Relaxed structures: ZrTiO4

In ZrTiO4, every Zr atom was replaced by Ge or Ru. Each began in the structure of ZrTiO4, and the atoms and the lattice relaxed within its symmetry.

RuTiO4 (Cmmm), held on the lattice of ZrTiO4, spin-polarized, relaxed in PBEsol (VASP):
{"group": "Cmmm", "cell": {"a": 6.641, "b": 6.707, "c": 3.108}, "sites": [["O", "4h", 0.1868, 0.5, 0.5], ["O", "4i", 0, 0.1909, 0], ["Ru", "2b", 0, 0.5, 0], ["Ti", "2d", 0, 0, 0.5]]}
